Relaxed structures: RuTe2

In RuTe2, every Ru atom was replaced by Mg, Rh or Os. Each began in the structure of RuTe2, and the atoms and the lattice relaxed within its symmetry.

RuTe2 (Pa-3), relaxed in PBE (ABINIT):
{"group": "Pa-3", "cell": {"a": 6.488}, "sites": [["Ru", "4a", 0, 0, 0], ["Te", "8c", 0.1275, 0.6275, 0.8725]]}

RuTe2 (Pa-3), relaxed in MS2 (VASP):
{"group": "Pa-3", "cell": {"a": 6.382}, "sites": [["Ru", "4a", 0, 0, 0], ["Te", "8c", 0.1269, 0.6269, 0.8731]]}

RhTe2 (Pa-3), relaxed in PBEsol (VASP):
{"group": "Pa-3", "cell": {"a": 6.429}, "sites": [["Rh", "4a", 0, 0, 0], ["Te", "8c", 0.1327, 0.6327, 0.8673]]}

RhTe2 (Pa-3), relaxed in PBE (ABINIT):
{"group": "Pa-3", "cell": {"a": 6.551}, "sites": [["Rh", "4a", 0, 0, 0], ["Te", "8c", 0.1312, 0.6312, 0.8688]]}

OsTe2 (Pa-3), relaxed in PBEsol (VASP):
{"group": "Pa-3", "cell": {"a": 6.394}, "sites": [["Os", "4a", 0, 0, 0], ["Te", "8c", 0.1282, 0.6282, 0.8718]]}

OsTe2 (Pa-3), relaxed in PBE (ABINIT):
{"group": "Pa-3", "cell": {"a": 6.493}, "sites": [["Os", "4a", 0, 0, 0], ["Te", "8c", 0.1278, 0.6278, 0.8722]]}

OsTe2 (Pa-3), relaxed in MS2 (VASP):
{"group": "Pa-3", "cell": {"a": 6.375}, "sites": [["Os", "4a", 0, 0, 0], ["Te", "8c", 0.128, 0.628, 0.872]]}

MgTe2 (Pa-3), held on the lattice of RuTe2, relaxed in PBEsol (VASP):
{"group": "Pa-3", "cell": {"a": 6.375}, "sites": [["Mg", "4a", 0, 0, 0], ["Te", "8c", 0.1214, 0.6214, 0.8786]]}

MgTe2 (Pa-3), held on the lattice of RuTe2, relaxed in PBE (ABINIT):
{"group": "Pa-3", "cell": {"a": 6.488}, "sites": [["Mg", "4a", 0, 0, 0], ["Te", "8c", 0.1206, 0.6206, 0.8794]]}
